Computed properties of Fe4Co3Mn (P4/mmm)

Fe4Co3Mn was modelled from Fe4Co3Ni (P4/mmm; itself made from CoFe by substitution) by replacing Ni by Mn.

Method
GPAW relaxed the cell in PBEsol, with GPAW's PBE PAW data sets, plane waves to 650 eV, Gaussian smearing of 0.1 eV. That geometry also served for LAK (VASP) and all-electron LDA (FLEUR). A copy was also relaxed with the machine-learned potential MACE-MPA-0.

Computing times, on virtual CPUs of a shared server
Method | k-points | One run
PBEsol (GPAW) | 13×13×3 | 5.9 min on 8 CPUs
LDA (FLEUR) | 13×13×3 | not given
LAK (VASP) | 13×13×3 | not given
MACE-MPA-0 | n/a | under 1 s on 1 CPU
One run is the wall time to compute the 8-atom cell from scratch, at fixed geometry with those k-points, plus any analysis of its bands, orbitals and charges, which differs between methods.

The density of states is a broadened average over interpolated bands, and can be 20% or more from the value at the Fermi level itself. The formation energy's elemental references include antiferromagnetic fcc Mn. The spins were started parallel, and another order may lie lower.

Structure
The crystal is tetragonal (P4/mmm). Its primitive cell in extended XYZ format, in Å:
8
Lattice="2.7977 0 0 0 0 -2.7977 0 11.2643 0" pbc="T T T"
Fe 0 9.85 0
Fe 0 1.414 0
Fe 0 4.239 0
Fe 0 7.026 0
Co 1.399 0 -1.399
Co 1.399 2.816 -1.399
Co 1.399 8.448 -1.399
Mn 1.399 5.632 -1.399

Properties
Formation energy (eV/atom): PBEsol gives 0.016, MACE-MPA-0 gives −0.004
Spin moment per atom (μB): PBEsol gives 2.05, LAK gives 2.46, LDA gives 1.95
Volume per atom (Å³): PBEsol gives 11.02, MACE-MPA-0 gives 11.59
Bulk modulus (GPa): MACE-MPA-0 gives 172
Density of states at E_F (states/eV per atom): PBEsol gives 0.91, LAK gives 0.32, LDA gives 1.15

It has no band gap in PBEsol, and the states at the Fermi level are mainly Fe d, Mn d and Co d.

Stability
At 0 K, MACE-MPA-0 finds no imaginary vibration in a supercell of 32 atoms.